Relaxed structures: Sr2Ca4SeTe5

A uniaxial stress strained Sr2Ca4SeTe5 along [010]. Positive strain is tensile. Indices refer to the conventional cell of the ordered crystal (C2/m). The atoms and the rest of the lattice relaxed, so that the only stress is the imposed one.

Sr2Ca4SeTe5 (C2/m), -2% uniaxial strain along [010], relaxed in HSE06 (VASP):
{"group": "C2/m", "cell": {"a": 7.892, "b": 13.349, "c": 7.887, "beta": 109.07}, "sites": [["Ca", "8j", 0.2426, 0.3397, 0.7446], ["Se", "2d", 0, 0.5, 0.5], ["Sr", "4i", 0.2405, 0.5, 0.2552], ["Te", "2a", 0, 0, 0], ["Te", "4g", 0, 0.3239, 0], ["Te", "4h", 0, 0.1735, 0.5]]}

Sr2Ca4SeTe5 (C2/m), -2% uniaxial strain along [010], relaxed in PBEsol (VASP):
{"group": "C2/m", "cell": {"a": 7.795, "b": 13.18, "c": 7.789, "beta": 109.01}, "sites": [["Ca", "8j", 0.2423, 0.3401, 0.7441], ["Se", "2d", 0, 0.5, 0.5], ["Sr", "4i", 0.2402, 0.5, 0.2546], ["Te", "2a", 0, 0, 0], ["Te", "4g", 0, 0.323, 0], ["Te", "4h", 0, 0.1736, 0.5]]}

Sr2Ca4SeTe5 (C2/m), -2% uniaxial strain along [010], relaxed in r2SCAN (VASP):
{"group": "C2/m", "cell": {"a": 7.903, "b": 13.366, "c": 7.897, "beta": 109.07}, "sites": [["Ca", "8j", 0.2427, 0.3397, 0.7446], ["Se", "2d", 0, 0.5, 0.5], ["Sr", "4i", 0.2406, 0.5, 0.2554], ["Te", "2a", 0, 0, 0], ["Te", "4g", 0, 0.324, 0], ["Te", "4h", 0, 0.1736, 0.5]]}

Sr2Ca4SeTe5 (C2/m), -1% uniaxial strain along [010], relaxed in HSE06 (VASP):
{"group": "C2/m", "cell": {"a": 7.876, "b": 13.485, "c": 7.871, "beta": 109.27}, "sites": [["Ca", "8j", 0.2427, 0.3396, 0.7447], ["Se", "2d", 0, 0.5, 0.5], ["Sr", "4i", 0.2405, 0.5, 0.2554], ["Te", "2a", 0, 0, 0], ["Te", "4g", 0, 0.3241, 0], ["Te", "4h", 0, 0.1735, 0.5]]}

Sr2Ca4SeTe5 (C2/m), -1% uniaxial strain along [010], relaxed in PBEsol (VASP):
{"group": "C2/m", "cell": {"a": 7.779, "b": 13.314, "c": 7.773, "beta": 109.25}, "sites": [["Ca", "8j", 0.2425, 0.34, 0.7442], ["Se", "2d", 0, 0.5, 0.5], ["Sr", "4i", 0.2403, 0.5, 0.2548], ["Te", "2a", 0, 0, 0], ["Te", "4g", 0, 0.3232, 0], ["Te", "4h", 0, 0.1736, 0.5]]}

Sr2Ca4SeTe5 (C2/m), -1% uniaxial strain along [010], relaxed in r2SCAN (VASP):
{"group": "C2/m", "cell": {"a": 7.887, "b": 13.503, "c": 7.881, "beta": 109.27}, "sites": [["Ca", "8j", 0.2428, 0.3396, 0.7447], ["Se", "2d", 0, 0.5, 0.5], ["Sr", "4i", 0.2406, 0.5, 0.2556], ["Te", "2a", 0, 0, 0], ["Te", "4g", 0, 0.3241, 0], ["Te", "4h", 0, 0.1737, 0.5]]}

Sr2Ca4SeTe5 (C2/m), +1% uniaxial strain along [010], relaxed in HSE06 (VASP):
{"group": "C2/m", "cell": {"a": 7.844, "b": 13.758, "c": 7.839, "beta": 109.63}, "sites": [["Ca", "8j", 0.2431, 0.3394, 0.745], ["Se", "2d", 0, 0.5, 0.5], ["Sr", "4i", 0.2405, 0.5, 0.2558], ["Te", "2a", 0, 0, 0], ["Te", "4g", 0, 0.3245, 0], ["Te", "4h", 0, 0.1736, 0.5]]}

Sr2Ca4SeTe5 (C2/m), +1% uniaxial strain along [010], relaxed in PBEsol (VASP):
{"group": "C2/m", "cell": {"a": 7.746, "b": 13.583, "c": 7.741, "beta": 109.68}, "sites": [["Ca", "8j", 0.2428, 0.3398, 0.7444], ["Se", "2d", 0, 0.5, 0.5], ["Sr", "4i", 0.2404, 0.5, 0.2553], ["Te", "2a", 0, 0, 0], ["Te", "4g", 0, 0.3236, 0], ["Te", "4h", 0, 0.1737, 0.5]]}

Sr2Ca4SeTe5 (C2/m), +1% uniaxial strain along [010], relaxed in r2SCAN (VASP):
{"group": "C2/m", "cell": {"a": 7.855, "b": 13.775, "c": 7.85, "beta": 109.63}, "sites": [["Ca", "8j", 0.2432, 0.3394, 0.745], ["Se", "2d", 0, 0.5, 0.5], ["Sr", "4i", 0.2406, 0.5, 0.256], ["Te", "2a", 0, 0, 0], ["Te", "4g", 0, 0.3245, 0], ["Te", "4h", 0, 0.1736, 0.5]]}

Sr2Ca4SeTe5 (C2/m), +2% uniaxial strain along [010], relaxed in HSE06 (VASP):
{"group": "C2/m", "cell": {"a": 7.828, "b": 13.894, "c": 7.823, "beta": 109.79}, "sites": [["Ca", "8j", 0.2433, 0.3392, 0.7451], ["Se", "2d", 0, 0.5, 0.5], ["Sr", "4i", 0.2405, 0.5, 0.2561], ["Te", "2a", 0, 0, 0], ["Te", "4g", 0, 0.3247, 0], ["Te", "4h", 0, 0.1736, 0.5]]}

Sr2Ca4SeTe5 (C2/m), +2% uniaxial strain along [010], relaxed in PBEsol (VASP):
{"group": "C2/m", "cell": {"a": 7.73, "b": 13.718, "c": 7.725, "beta": 109.88}, "sites": [["Ca", "8j", 0.243, 0.3397, 0.7446], ["Se", "2d", 0, 0.5, 0.5], ["Sr", "4i", 0.2404, 0.5, 0.2555], ["Te", "2a", 0, 0, 0], ["Te", "4g", 0, 0.3238, 0], ["Te", "4h", 0, 0.1737, 0.5]]}

Sr2Ca4SeTe5 (C2/m), +2% uniaxial strain along [010], relaxed in r2SCAN (VASP):
{"group": "C2/m", "cell": {"a": 7.839, "b": 13.912, "c": 7.834, "beta": 109.79}, "sites": [["Ca", "8j", 0.2434, 0.3392, 0.7451], ["Se", "2d", 0, 0.5, 0.5], ["Sr", "4i", 0.2406, 0.5, 0.2562], ["Te", "2a", 0, 0, 0], ["Te", "4g", 0, 0.3247, 0], ["Te", "4h", 0, 0.1736, 0.5]]}

Sr2Ca4SeTe5 (C2/m), +2% uniaxial strain along [010], other dimensions held, relaxed in HSE06 (VASP):
{"group": "C2/m", "cell": {"a": 7.86, "b": 13.894, "c": 7.855, "beta": 109.46}, "sites": [["Ca", "8j", 0.2434, 0.3392, 0.7452], ["Se", "2d", 0, 0.5, 0.5], ["Sr", "4i", 0.2406, 0.5, 0.2562], ["Te", "2a", 0, 0, 0], ["Te", "4g", 0, 0.3248, 0], ["Te", "4h", 0, 0.1736, 0.5]]}

Sr2Ca4SeTe5 (C2/m), +2% uniaxial strain along [010], other dimensions held, relaxed in PBEsol (VASP):
{"group": "C2/m", "cell": {"a": 7.763, "b": 13.718, "c": 7.757, "beta": 109.47}, "sites": [["Ca", "8j", 0.2431, 0.3396, 0.7447], ["Se", "2d", 0, 0.5, 0.5], ["Sr", "4i", 0.2404, 0.5, 0.2556], ["Te", "2a", 0, 0, 0], ["Te", "4g", 0, 0.324, 0], ["Te", "4h", 0, 0.1737, 0.5]]}

Sr2Ca4SeTe5 (C2/m), +2% uniaxial strain along [010], other dimensions held, relaxed in r2SCAN (VASP):
{"group": "C2/m", "cell": {"a": 7.871, "b": 13.912, "c": 7.866, "beta": 109.46}, "sites": [["Ca", "8j", 0.2435, 0.3391, 0.7453], ["Se", "2d", 0, 0.5, 0.5], ["Sr", "4i", 0.2406, 0.5, 0.2563], ["Te", "2a", 0, 0, 0], ["Te", "4g", 0, 0.3248, 0], ["Te", "4h", 0, 0.1737, 0.5]]}
